Relaxed structures: Cu5CoSn2

Hydrostatic pressure was applied to Cu5CoSn2. The atoms and the lattice relaxed at each pressure.

Cu5CoSn2 (Pmm2), at 2.5 GPa, relaxed in PBE:
{"group": "Pmm2", "cell": {"a": 4.293, "b": 5.354, "c": 4.843}, "sites": [["Co", "1c", 0.5, 0, 0.3315], ["Cu", "1b", 0, 0.5, 0.6976], ["Cu", "2g", 0, 0.244, 0.1454], ["Cu", "2h", 0.5, 0.2447, 0.8495], ["Sn", "1a", 0, 0, 0.6395], ["Sn", "1d", 0.5, 0.5, 0.3417]]}

Cu5CoSn2 (Pmm2), at 5 GPa, relaxed in PBE:
{"group": "Pmm2", "cell": {"a": 4.275, "b": 5.323, "c": 4.803}, "sites": [["Co", "1c", 0.5, 0, 0.3318], ["Cu", "1b", 0, 0.5, 0.695], ["Cu", "2g", 0, 0.2448, 0.1462], ["Cu", "2h", 0.5, 0.2451, 0.8491], ["Sn", "1a", 0, 0, 0.6409], ["Sn", "1d", 0.5, 0.5, 0.3417]]}

Cu5CoSn2 (Pmm2), at 10 GPa, relaxed in PBE:
{"group": "Pmm2", "cell": {"a": 4.242, "b": 5.269, "c": 4.737}, "sites": [["Co", "1c", 0.5, 0, 0.3319], ["Cu", "1b", 0, 0.5, 0.6914], ["Cu", "2g", 0, 0.2459, 0.1474], ["Cu", "2h", 0.5, 0.2456, 0.8486], ["Sn", "1a", 0, 0, 0.6429], ["Sn", "1d", 0.5, 0.5, 0.3417]]}
